Computed properties of CrCo2B4 (Immm)

The starting structure is a calculated one, made by putting other elements into a structure from the Materials Project or the Crystallography Open Database and relaxing it with the learned potential PET-OMat.

Our DFT code relaxed the cell in r2SCAN, with our DFT code's soft PAW datasets, plane waves to 500 eV, Gaussian smearing of 0.1 eV. A copy was also relaxed with the hybrid HSE06 (our DFT code) and PBEsol (our DFT code).

Computing times, on virtual CPUs of a shared Intel Xeon server
Method | k-points | One run
r2SCAN (our DFT code) | 12×12×12 | 2.9 min on 1 CPU
PBEsol (our DFT code) | 12×12×12 | 2.5 min on 1 CPU
r2SCAN (our DFT code, second run) | 12×12×12 | 99 s on 1 CPU
TM (VASP) | 12×12×12 | not given
HSE06 (our DFT code) | 10×10×10 | 1.9 min on 6 CPUs
HISS (our DFT code) | 10×10×10 | 2.1 min on 6 CPUs
RPA@r2SCAN (VASP) | n/a | not given
One run is the wall time to compute the 7-atom cell from scratch, at fixed geometry with those k-points, plus any analysis of its bands, orbitals and charges, which differs between methods. The RPA's time for a cell covers about twenty starts of its program, on the primitive cell and several k-meshes, which count as one run.

The properties listed below are for a state with no moment on Co or Cr. HSE06 tends to make a metal's bands too wide and its moments too large, so a GGA is often nearer to measurement. The density of states is a broadened average over interpolated bands, and can be 20% or more from the value at the Fermi level itself.

The crystal is orthorhombic (Immm). Its primitive cell in JSON:
{"lattice_angstrom": [[-2.911, 0.0, 0.0], [0.0, 2.9542, 0.0], [1.4555, -1.4771, -6.1145]], "species": ["B", "B", "B", "B", "Cr", "Co", "Co"], "fractional": [[0.5708, 0.5708, 0.1415], [0.4292, 0.4292, 0.8585], [0.3508, 0.8508, 0.7016], [0.6492, 0.1492, 0.2984], [0.0, 0.0, 0.0], [0.1843, 0.6843, 0.3686], [0.8157, 0.3157, 0.6314]]}

At 0 K, PBEsol finds no imaginary vibration at the zone centre. The RPA's numerical error is about 5 meV per atom in a crystal with a clear gap and 15 in one without, or at times three times that, so it doesn't resolve smaller differences. Its formation energies count from magnetic elements whose own energies can be 0.1 to 0.2 eV per atom off. In RPA@r2SCAN (VASP), at the r2SCAN geometry, this crystal's formation energy from the elements is −0.317 eV/atom.

Property | r2SCAN | HSE06 | PBEsol
Formation energy (eV/atom) | −0.313 | −0.098 | −0.468
Volume per atom (Å³) | 7.51 | 7.39 | 7.46
Bulk modulus (GPa) | 317 | n/a | 321
Density of states at E_F (states/eV per atom) | 0.38 | 0.24 | 0.39
Shear modulus (GPa) | 192 | n/a | 187
Debye temperature from elasticity (K) | 902 | n/a | 889

It has no band gap in r2SCAN, and the states at the Fermi level are mainly Co d and Cr d. It has none in HSE06 or HISS either.